Relaxed structures: CrAlH6

In CrAlH6, every Cr atom was replaced by Ti, Mn, Fe or Ni. Each began in the structure of CrAlH6, and the atoms and the lattice relaxed within its symmetry.

CrAlH6 (R-3), spin-polarized, relaxed in PBEsol (our DFT code):
{"group": "R-3", "cell": {"a": 4.274, "c": 11.707}, "sites": [["Al", "3a", 0, 0, 0], ["Cr", "3b", 0, 0, 0.5], ["H", "18f", 0.002, 0.6725, 0.5825]]}

CrAlH6 (R-3), spin-polarized, relaxed in BEEF-vdW (VASP):
{"group": "R-3", "cell": {"a": 4.622, "c": 11.864}, "sites": [["Al", "3a", 0, 0, 0], ["Cr", "3b", 0, 0, 0.5], ["H", "18f", 0.0002, 0.5969, 0.7497]]}

CrAlH6 (R-3), spin-polarized, relaxed in HSE03 (our DFT code):
{"group": "R-3", "cell": {"a": 4.47, "c": 11.797}, "sites": [["Al", "3a", 0, 0, 0], ["Cr", "3b", 0, 0, 0.5], ["H", "18f", 0.001, 0.3774, 0.2502]]}

TiAlH6 (R-3), unstable to distortion according to a learned potential, relaxed in BEEF-vdW (VASP) (doubtful: it relaxed to a cell whose proportions differ from the given one's by over 8%):
{"group": "R-3", "cell": {"a": 4.364, "c": 12.948}, "sites": [["Al", "3a", 0, 0, 0], ["H", "18f", 0.0068, 0.652, 0.7442], ["Ti", "3b", 0, 0, 0.5]]}

TiAlH6 (R-3), unstable to distortion according to a learned potential, relaxed in r2SCAN (our DFT code) (doubtful: it relaxed to a cell whose proportions differ from the given one's by over 8%):
{"group": "R-3", "cell": {"a": 4.179, "c": 13.03}, "sites": [["Al", "3a", 0, 0, 0], ["H", "18f", 0.001, 0.6623, 0.5893], ["Ti", "3b", 0, 0, 0.5]]}

TiAlH6 (R-3), unstable to distortion according to a learned potential, relaxed in HSE06 (our DFT code):
{"group": "R-3", "cell": {"a": 4.055, "c": 13.188}, "sites": [["Al", "3a", 0, 0, 0], ["H", "18f", 0.0041, 0.3197, 0.7443], ["Ti", "3b", 0, 0, 0.5]]}

MnAlH6 (R-3), spin-polarized, relaxed in r2SCAN (our DFT code) (doubtful):
{"group": "R-3", "cell": {"a": 4.686, "c": 11.911}, "sites": [["Al", "3a", 0, 0, 0], ["H", "18f", 0.0006, 0.4183, 0.2503], ["Mn", "3b", 0, 0, 0.5]]}

MnAlH6 (R-3), spin-polarized, relaxed in HSE06 (our DFT code) (doubtful):
{"group": "R-3", "cell": {"a": 4.8, "c": 11.938}, "sites": [["Al", "3a", 0, 0, 0], ["H", "18f", 0.0011, 0.5565, 0.7496], ["Mn", "3b", 0, 0, 0.5]]}

MnAlH6 (R-3), spin-polarized, relaxed in HSE03 (our DFT code) (doubtful):
{"group": "R-3", "cell": {"a": 4.819, "c": 11.941}, "sites": [["Al", "3a", 0, 0, 0], ["H", "18f", 0.0011, 0.4517, 0.7496], ["Mn", "3b", 0, 0, 0.5]]}

FeAlH6 (R-3), spin-polarized, unstable to distortion according to a learned potential, relaxed in BEEF-vdW (VASP):
{"group": "R-3", "cell": {"a": 4.437, "c": 10.904}, "sites": [["Al", "3a", 0, 0, 0], ["Fe", "3b", 0, 0, 0.5], ["H", "18f", 0.0093, 0.3803, 0.2434]]}

FeAlH6 (R-3), spin-polarized, unstable to distortion according to a learned potential, relaxed in r2SCAN (our DFT code):
{"group": "R-3", "cell": {"a": 4.32, "c": 10.756}, "sites": [["Al", "3a", 0, 0, 0], ["Fe", "3b", 0, 0, 0.5], ["H", "18f", 0.0132, 0.6468, 0.2432]]}

FeAlH6 (R-3), spin-polarized, unstable to distortion according to a learned potential, relaxed in HSE06 (our DFT code):
{"group": "R-3", "cell": {"a": 4.327, "c": 10.815}, "sites": [["Al", "3a", 0, 0, 0], ["Fe", "3b", 0, 0, 0.5], ["H", "18f", 0.0118, 0.6442, 0.2432]]}

FeAlH6 (R-3), spin-polarized, unstable to distortion according to a learned potential, relaxed in HSE03 (our DFT code):
{"group": "R-3", "cell": {"a": 4.335, "c": 10.818}, "sites": [["Al", "3a", 0, 0, 0], ["Fe", "3b", 0, 0, 0.5], ["H", "18f", 0.0116, 0.3687, 0.2432]]}

NiAlH6 (R-3), relaxed in BEEF-vdW (VASP) (doubtful: it relaxed to a cell whose proportions differ from the given one's by over 8%):
{"group": "R-3", "cell": {"a": 4.617, "c": 11.422}, "sites": [["Al", "3a", 0, 0, 0], ["H", "18f", 0.0192, 0.5573, 0.2454], ["Ni", "3b", 0, 0, 0.5]]}

NiAlH6 (R-3), relaxed in r2SCAN (our DFT code):
{"group": "R-3", "cell": {"a": 4.381, "c": 11.247}, "sites": [["Al", "3a", 0, 0, 0], ["H", "18f", 0.0251, 0.6171, 0.2445], ["Ni", "3b", 0, 0, 0.5]]}

NiAlH6 (R-3), relaxed in HSE06 (our DFT code):
{"group": "R-3", "cell": {"a": 4.421, "c": 11.266}, "sites": [["Al", "3a", 0, 0, 0], ["H", "18f", 0.0267, 0.6114, 0.2442], ["Ni", "3b", 0, 0, 0.5]]}

TiAlH6 (R-3), held on the lattice of CrAlH6, spin-polarized, relaxed in PBEsol (our DFT code):
{"group": "R-3", "cell": {"a": 4.274, "c": 11.708}, "sites": [["Al", "3a", 0, 0, 0], ["H", "18f", 0.0173, 0.6479, 0.4147], ["Ti", "3b", 0, 0, 0.5]]}

TiAlH6 (R-3), held on the lattice of CrAlH6, spin-polarized, relaxed in BEEF-vdW (VASP):
{"group": "R-3", "cell": {"a": 4.621, "c": 11.865}, "sites": [["Al", "3a", 0, 0, 0], ["H", "18f", 0.0159, 0.3731, 0.7472], ["Ti", "3b", 0, 0, 0.5]]}

TiAlH6 (R-3), held on the lattice of CrAlH6, spin-polarized, relaxed in r2SCAN (our DFT code):
{"group": "R-3", "cell": {"a": 4.451, "c": 11.799}, "sites": [["Al", "3a", 0, 0, 0], ["H", "18f", 0.0005, 0.6831, 0.0803], ["Ti", "3b", 0, 0, 0.5]]}

TiAlH6 (R-3), held on the lattice of CrAlH6, spin-polarized, relaxed in HSE06 (our DFT code):
{"group": "R-3", "cell": {"a": 4.463, "c": 11.796}, "sites": [["Al", "3a", 0, 0, 0], ["H", "18f", 0.0004, 0.6818, 0.0803], ["Ti", "3b", 0, 0, 0.5]]}

TiAlH6 (R-3), held on the lattice of CrAlH6, spin-polarized, relaxed in HSE03 (our DFT code):
{"group": "R-3", "cell": {"a": 4.474, "c": 11.798}, "sites": [["Al", "3a", 0, 0, 0], ["H", "18f", 0.0018, 0.6833, 0.0804], ["Ti", "3b", 0, 0, 0.5]]}
